Relaxed structures: AgCu2Sn

Films of AgCu2Sn with (100) faces were cut to different thicknesses. Each has the bulk's composition, and bare surfaces. Indices refer to the conventional cell of the ordered crystal (Pmn21). The in-plane lattice was held at the bulk's, and all atoms relaxed.

The (100) surface of AgCu2Sn (Pmn21), 4.4 Å film, relaxed in PBEsol:
8
Lattice="5.0296 0 0 0 5.5031 0 0 0 15.218" pbc="T T F"
Sn 1.701 5.45 6.278
Ag 4.273 1.431 6.465
Cu 1.759 2.757 6.617
Cu 4.109 4.119 6.663
Cu 3.27 0.006 8.601
Cu 0.92 1.368 8.555
Ag 0.757 4.183 8.753
Sn 3.329 2.699 8.94

The (100) surface of AgCu2Sn (Pmn21), 6.7 Å film, relaxed in PBEsol:
12
Lattice="5.0296 0 0 0 5.5031 0 0 0 17.436" pbc="T T F"
Sn 1.766 5.457 6.279
Ag 4.311 1.359 6.491
Cu 1.6 2.748 6.588
Cu 4.168 4.129 6.604
Cu 3.284 0.006 8.718
Cu 0.947 1.373 8.718
Sn 3.285 2.755 8.718
Ag 0.746 4.25 8.718
Cu 1.6 2.748 10.848
Cu 4.168 4.129 10.832
Ag 4.311 1.359 10.945
Sn 1.766 5.457 11.157

The (100) surface of AgCu2Sn (Pmn21), 8.9 Å film, relaxed in PBEsol:
16
Lattice="5.0296 0 0 0 5.5031 0 0 0 19.654" pbc="T T F"
Ag 4.246 1.371 6.441
Sn 1.716 5.441 6.365
Cu 1.494 2.749 6.606
Cu 4.238 4.146 6.611
Sn 3.235 2.78 8.64
Cu 3.334 0.011 8.698
Cu 0.938 1.338 8.694
Ag 0.702 4.175 8.836
Ag 4.327 1.424 10.818
Sn 1.794 0.029 11.014
Cu 1.695 2.763 10.956
Cu 4.091 4.089 10.96
Cu 0.792 1.394 13.043
Cu 3.536 5.501 13.048
Ag 0.784 4.122 13.213
Sn 3.314 2.69 13.289
